Relaxed structures: La2AgCu

Films of La2AgCu with (110) faces were cut to different thicknesses. Each has the bulk's composition, and bare surfaces. Indices refer to the conventional cell of the ordered crystal (Pmc21). The in-plane lattice was held at the bulk's, and all atoms relaxed.

La2AgCu (Pmc21), relaxed in PBEsol (VASP):
{"group": "Pmc2_1", "cell": {"a": 4.695, "b": 5.834, "c": 7.416}, "sites": [["Ag", "2b", 0.5, 0.1156, 0.71], ["Cu", "2a", 0, 0.358, 0.6358], ["La", "2a", 0, 0.1424, 0.0011], ["La", "2b", 0.5, 0.3878, 0.3563]]}

The (110) surface of La2AgCu (Pmc21), 3.7 Å film, relaxed in r2SCAN (VASP):
8
Lattice="7.6295 0 0 0 7.5528 0 0 0 15.8139" pbc="T T F"
Ag 1.829 6.722 6.464
Cu 6.815 2.841 6.961
La 5.067 0.277 7.247
La 3.811 4.04 7.314
La 7.626 5.125 8.499
La 1.253 1.336 8.567
Cu 3.001 6.325 8.853
Ag 5.644 2.443 9.35

The (110) surface of La2AgCu (Pmc21), 3.7 Å film, relaxed in PBEsol (VASP):
8
Lattice="7.4159 0 0 0 7.4892 0 0 0 15.8139" pbc="T T F"
Ag 1.708 6.677 6.522
Cu 6.676 2.826 6.963
La 4.963 0.261 7.227
La 3.685 4.006 7.271
La 7.393 5.083 8.543
La 1.255 1.338 8.587
Cu 2.968 6.262 8.851
Ag 5.416 2.411 9.292

The (110) surface of La2AgCu (Pmc21), 7.3 Å film, relaxed in r2SCAN (VASP):
16
Lattice="7.6295 0 0 0 7.5528 0 0 0 19.473" pbc="T T F"
Ag 2.17 6.539 6.479
Cu 6.565 2.665 6.845
La 3.915 3.933 7.368
La 4.941 0.174 7.696
La 7.561 5.097 8.299
La 1.084 1.149 8.491
Cu 2.82 6.211 9.175
Ag 5.991 2.532 9.481
Ag 2.176 3.663 9.992
Cu 6.635 7.537 10.298
La 4.899 5.047 10.982
La 3.746 1.098 11.174
La 1.126 6.022 11.777
La 0.1 2.262 12.105
Cu 2.75 3.531 12.627
Ag 5.984 7.209 12.994

The (110) surface of La2AgCu (Pmc21), 7.3 Å film, relaxed in PBEsol (VASP):
16
Lattice="7.4159 0 0 0 7.4892 0 0 0 19.473" pbc="T T F"
Ag 2.092 6.461 6.517
Cu 6.407 2.649 6.861
La 3.781 3.895 7.401
La 4.82 0.159 7.677
La 7.34 5.07 8.349
La 1.078 1.145 8.481
Cu 2.74 6.152 9.189
Ag 5.808 2.509 9.459
Ag 2.1 3.634 10.014
Cu 6.448 7.48 10.284
La 4.786 4.998 10.992
La 3.632 1.073 11.124
La 1.112 5.984 11.796
La 0.073 2.248 12.072
Cu 2.699 3.494 12.612
Ag 5.8 7.171 12.956

The (110) surface of La2AgCu (Pmc21), 11.0 Å film, relaxed in r2SCAN (VASP):
24
Lattice="7.6295 0 0 0 7.5528 0 0 0 23.1321" pbc="T T F"
Ag 2.138 6.565 6.449
Cu 6.579 2.854 6.79
La 3.899 4.05 7.433
La 4.934 0.237 7.52
La 1.07 1.273 8.348
La 7.61 5.249 8.39
Cu 2.772 6.278 9.22
Ag 6.02 2.582 9.38
Ag 2.221 3.632 10.093
Cu 6.618 7.516 10.231
La 3.816 1.002 11.037
La 4.895 4.935 11.178
La 1.08 5.843 11.954
La 0.002 2.223 12.095
Cu 2.803 3.262 12.902
Ag 6.035 7.146 13.039
Ag 2.205 0.642 13.752
Cu 6.586 4.5 13.912
La 3.795 5.529 14.742
La 4.885 1.952 14.784
La 1.119 2.988 15.612
La 0.084 6.728 15.699
Cu 2.764 0.371 16.343
Ag 5.953 4.213 16.683

The (110) surface of La2AgCu (Pmc21), 11.0 Å film, relaxed in PBEsol (VASP):
24
Lattice="7.4159 0 0 0 7.4892 0 0 0 23.1321" pbc="T T F"
Ag 2.043 6.441 6.531
Cu 6.429 2.726 6.832
La 3.769 3.925 7.409
La 4.815 0.138 7.547
La 1.044 1.181 8.429
La 7.394 5.088 8.457
Cu 2.756 6.143 9.225
Ag 5.748 2.481 9.374
Ag 2.214 3.551 10.101
Cu 6.411 7.41 10.242
La 3.682 0.942 11.101
La 4.794 4.881 11.202
La 1.086 5.806 11.93
La 7.39 2.255 12.031
Cu 2.703 3.277 12.89
Ag 5.922 7.136 13.031
Ag 2.04 0.717 13.758
Cu 6.464 4.544 13.907
La 4.752 2.017 14.703
La 3.686 5.599 14.675
La 1.107 3.06 15.586
La 0.061 6.762 15.723
Cu 2.721 0.472 16.3
Ag 5.751 4.246 16.601
